Relaxed structures: Ta2NbGe6

Films of Ta2NbGe6 with (001) faces were cut to different thicknesses. Each has the bulk's composition, and bare surfaces. Indices refer to the conventional cell of the ordered crystal (C222). On the hexagonal axes of the simpler crystal in which Nb and Ta aren't told apart, (001) is of the type {0001}. The in-plane lattice was held at the bulk's, and all atoms relaxed.

The (001) surface of Ta2NbGe6 (C222), 6.8 Å film, relaxed in PBE (GPAW):
9
Lattice="5.0036 -0.0012 0 -2.5013 4.3341 0 0 0 17.5571" pbc="T T F"
Ge 3.657 0.819 6.337
Ge -1.154 3.514 6.337
Ta 1.251 2.166 6.648
Ge 1.2 0.692 8.779
Nb -1.251 2.167 8.779
Ge 1.302 3.64 8.779
Ta 2.502 -0.001 10.909
Ge -0.036 1.576 11.22
Ge 2.538 2.757 11.22

The (001) surface of Ta2NbGe6 (C222), 13.6 Å film, relaxed in PBE (GPAW):
18
Lattice="5.0036 -0.0012 0 -2.5013 4.3341 0 0 0 24.3668" pbc="T T F"
Ge 3.699 0.862 6.284
Ge -1.196 3.471 6.284
Ta 1.251 2.166 6.627
Ge 1.225 0.655 8.713
Ge 1.277 3.678 8.713
Nb -1.251 2.167 8.821
Ta 2.502 -0.001 11.047
Ge 0.017 1.425 11.031
Ge 2.485 2.908 11.031
Ge 3.761 0.697 13.336
Ta 1.251 2.166 13.32
Ge -1.259 3.636 13.336
Nb -1.251 2.167 15.546
Ge 1.18 0.733 15.654
Ge 1.322 3.6 15.654
Ta 2.502 -0.001 17.739
Ge -0.094 1.562 18.083
Ge 2.597 2.771 18.083

The (001) surface of Ta2NbGe6 (C222), 20.4 Å film, relaxed in PBE (GPAW):
27
Lattice="5.0036 -0.0012 0 -2.5013 4.3341 0 0 0 31.1766" pbc="T T F"
Ge 3.694 0.863 6.283
Ge -1.192 3.47 6.283
Ta 1.251 2.166 6.638
Ge 1.227 0.646 8.707
Ge 1.275 3.687 8.707
Nb -1.251 2.167 8.827
Ge 0.031 1.424 11.017
Ge 2.472 2.909 11.017
Ta 2.502 -0.001 11.055
Ge 3.781 0.72 13.308
Ta 1.251 2.166 13.32
Ge -1.279 3.613 13.308
Ge 1.225 0.707 15.588
Nb -1.251 2.167 15.588
Ge 1.277 3.626 15.588
Ta 2.502 -0.001 17.857
Ge -0.013 1.419 17.869
Ge 2.515 2.913 17.869
Ta 1.251 2.166 20.122
Ge 3.755 0.685 20.159
Ge -1.253 3.648 20.159
Nb -1.251 2.167 22.349
Ge 1.173 0.739 22.47
Ge 1.33 3.594 22.47
Ta 2.502 -0.001 24.539
Ge -0.094 1.566 24.894
Ge 2.596 2.767 24.894
